Relaxed structures: Ta5Mn4Ni

Biaxial strain was applied to Ta5Mn4Ni in the (001) plane. Positive strain is tensile. The atoms and the rest of the lattice relaxed, so that the only stress is the imposed one.

Ta5Mn4Ni (P4/mmm), relaxed in GAM (VASP):
{"group": "P4/mmm", "cell": {"a": 3.055, "c": 15.316}, "sites": [["Mn", "2h", 0.5, 0.5, 0.0996], ["Mn", "2h", 0.5, 0.5, 0.2993], ["Ni", "1d", 0.5, 0.5, 0.5], ["Ta", "1a", 0, 0, 0], ["Ta", "2g", 0, 0, 0.1989], ["Ta", "2g", 0, 0, 0.3975]]}

Ta5Mn4Ni (P4/mmm), +1% biaxial strain in the (001) plane, relaxed in r2SCAN (our DFT code):
{"group": "P4/mmm", "cell": {"a": 3.082, "c": 15.063}, "sites": [["Mn", "2h", 0.5, 0.5, 0.1004], ["Mn", "2h", 0.5, 0.5, 0.302], ["Ni", "1d", 0.5, 0.5, 0.5], ["Ta", "1a", 0, 0, 0], ["Ta", "2g", 0, 0, 0.2005], ["Ta", "2g", 0, 0, 0.3996]]}

Ta5Mn4Ni (P4/mmm), +1% biaxial strain in the (001) plane, relaxed in PBEsol (our DFT code):
{"group": "P4/mmm", "cell": {"a": 3.057, "c": 15.023}, "sites": [["Mn", "2h", 0.5, 0.5, 0.1], ["Mn", "2h", 0.5, 0.5, 0.301], ["Ni", "1d", 0.5, 0.5, 0.5], ["Ta", "1a", 0, 0, 0], ["Ta", "2g", 0, 0, 0.2001], ["Ta", "2g", 0, 0, 0.399]]}

Ta5Mn4Ni (P4/mmm), +1% biaxial strain in the (001) plane, relaxed in GAM (VASP):
{"group": "P4/mmm", "cell": {"a": 3.086, "c": 15.182}, "sites": [["Mn", "2h", 0.5, 0.5, 0.1], ["Mn", "2h", 0.5, 0.5, 0.3007], ["Ni", "1d", 0.5, 0.5, 0.5], ["Ta", "1a", 0, 0, 0], ["Ta", "2g", 0, 0, 0.1996], ["Ta", "2g", 0, 0, 0.3985]]}

Ta5Mn4Ni (P4/mmm), +1% biaxial strain in the (001) plane, relaxed in HSE06 (our DFT code):
{"group": "P4/mmm", "cell": {"a": 3.08, "c": 15.109}, "sites": [["Mn", "2h", 0.5, 0.5, 0.1004], ["Mn", "2h", 0.5, 0.5, 0.3017], ["Ni", "1d", 0.5, 0.5, 0.5], ["Ta", "1a", 0, 0, 0], ["Ta", "2g", 0, 0, 0.1999], ["Ta", "2g", 0, 0, 0.3984]]}

Ta5Mn4Ni (P4/mmm), +2% biaxial strain in the (001) plane, relaxed in r2SCAN (our DFT code):
{"group": "P4/mmm", "cell": {"a": 3.112, "c": 14.947}, "sites": [["Mn", "2h", 0.5, 0.5, 0.1008], ["Mn", "2h", 0.5, 0.5, 0.3031], ["Ni", "1d", 0.5, 0.5, 0.5], ["Ta", "1a", 0, 0, 0], ["Ta", "2g", 0, 0, 0.2011], ["Ta", "2g", 0, 0, 0.4003]]}

Ta5Mn4Ni (P4/mmm), +2% biaxial strain in the (001) plane, relaxed in PBEsol (our DFT code):
{"group": "P4/mmm", "cell": {"a": 3.087, "c": 14.883}, "sites": [["Mn", "2h", 0.5, 0.5, 0.1005], ["Mn", "2h", 0.5, 0.5, 0.3024], ["Ni", "1d", 0.5, 0.5, 0.5], ["Ta", "1a", 0, 0, 0], ["Ta", "2g", 0, 0, 0.2008], ["Ta", "2g", 0, 0, 0.3999]]}

Ta5Mn4Ni (P4/mmm), +2% biaxial strain in the (001) plane, relaxed in GAM (VASP):
{"group": "P4/mmm", "cell": {"a": 3.117, "c": 15.063}, "sites": [["Mn", "2h", 0.5, 0.5, 0.1004], ["Mn", "2h", 0.5, 0.5, 0.3018], ["Ni", "1d", 0.5, 0.5, 0.5], ["Ta", "1a", 0, 0, 0], ["Ta", "2g", 0, 0, 0.2002], ["Ta", "2g", 0, 0, 0.3993]]}

Ta5Mn4Ni (P4/mmm), +2% biaxial strain in the (001) plane, relaxed in HSE06 (our DFT code):
{"group": "P4/mmm", "cell": {"a": 3.111, "c": 14.997}, "sites": [["Mn", "2h", 0.5, 0.5, 0.1008], ["Mn", "2h", 0.5, 0.5, 0.3027], ["Ni", "1d", 0.5, 0.5, 0.5], ["Ta", "1a", 0, 0, 0], ["Ta", "2g", 0, 0, 0.2005], ["Ta", "2g", 0, 0, 0.3991]]}

Ta5Mn4Ni (P4/mmm), +3% biaxial strain in the (001) plane, relaxed in r2SCAN (our DFT code):
{"group": "P4/mmm", "cell": {"a": 3.143, "c": 14.842}, "sites": [["Mn", "2h", 0.5, 0.5, 0.1011], ["Mn", "2h", 0.5, 0.5, 0.304], ["Ni", "1d", 0.5, 0.5, 0.5], ["Ta", "1a", 0, 0, 0], ["Ta", "2g", 0, 0, 0.2016], ["Ta", "2g", 0, 0, 0.4009]]}

Ta5Mn4Ni (P4/mmm), +3% biaxial strain in the (001) plane, relaxed in PBEsol (our DFT code):
{"group": "P4/mmm", "cell": {"a": 3.117, "c": 14.759}, "sites": [["Mn", "2h", 0.5, 0.5, 0.101], ["Mn", "2h", 0.5, 0.5, 0.3036], ["Ni", "1d", 0.5, 0.5, 0.5], ["Ta", "1a", 0, 0, 0], ["Ta", "2g", 0, 0, 0.2014], ["Ta", "2g", 0, 0, 0.4006]]}

Ta5Mn4Ni (P4/mmm), +3% biaxial strain in the (001) plane, relaxed in GAM (VASP):
{"group": "P4/mmm", "cell": {"a": 3.147, "c": 14.956}, "sites": [["Mn", "2h", 0.5, 0.5, 0.1007], ["Mn", "2h", 0.5, 0.5, 0.3028], ["Ni", "1d", 0.5, 0.5, 0.5], ["Ta", "1a", 0, 0, 0], ["Ta", "2g", 0, 0, 0.2007], ["Ta", "2g", 0, 0, 0.3999]]}

Ta5Mn4Ni (P4/mmm), +3% biaxial strain in the (001) plane, relaxed in HSE06 (our DFT code):
{"group": "P4/mmm", "cell": {"a": 3.141, "c": 14.897}, "sites": [["Mn", "2h", 0.5, 0.5, 0.101], ["Mn", "2h", 0.5, 0.5, 0.3035], ["Ni", "1d", 0.5, 0.5, 0.5], ["Ta", "1a", 0, 0, 0], ["Ta", "2g", 0, 0, 0.2011], ["Ta", "2g", 0, 0, 0.3998]]}

Ta5Mn4Ni (P4/mmm), +3% biaxial strain in the (001) plane, other dimensions held, relaxed in r2SCAN (our DFT code):
{"group": "P4/mmm", "cell": {"a": 3.143, "c": 15.202}, "sites": [["Mn", "2h", 0.5, 0.5, 0.1006], ["Mn", "2h", 0.5, 0.5, 0.3027], ["Ni", "1d", 0.5, 0.5, 0.5], ["Ta", "1a", 0, 0, 0], ["Ta", "2g", 0, 0, 0.2007], ["Ta", "2g", 0, 0, 0.3998]]}

Ta5Mn4Ni (P4/mmm), +3% biaxial strain in the (001) plane, other dimensions held, relaxed in PBEsol (our DFT code):
{"group": "P4/mmm", "cell": {"a": 3.117, "c": 15.185}, "sites": [["Mn", "2h", 0.5, 0.5, 0.1002], ["Mn", "2h", 0.5, 0.5, 0.3016], ["Ni", "1d", 0.5, 0.5, 0.5], ["Ta", "1a", 0, 0, 0], ["Ta", "2g", 0, 0, 0.2002], ["Ta", "2g", 0, 0, 0.399]]}

Ta5Mn4Ni (P4/mmm), +3% biaxial strain in the (001) plane, other dimensions held, relaxed in GAM (VASP):
{"group": "P4/mmm", "cell": {"a": 3.147, "c": 15.315}, "sites": [["Mn", "2h", 0.5, 0.5, 0.1002], ["Mn", "2h", 0.5, 0.5, 0.3012], ["Ni", "1d", 0.5, 0.5, 0.5], ["Ta", "1a", 0, 0, 0], ["Ta", "2g", 0, 0, 0.1998], ["Ta", "2g", 0, 0, 0.3986]]}

Ta5Mn4Ni (P4/mmm), +3% biaxial strain in the (001) plane, other dimensions held, relaxed in HSE06 (our DFT code):
{"group": "P4/mmm", "cell": {"a": 3.141, "c": 15.229}, "sites": [["Mn", "2h", 0.5, 0.5, 0.1006], ["Mn", "2h", 0.5, 0.5, 0.3023], ["Ni", "1d", 0.5, 0.5, 0.5], ["Ta", "1a", 0, 0, 0], ["Ta", "2g", 0, 0, 0.2001], ["Ta", "2g", 0, 0, 0.3986]]}
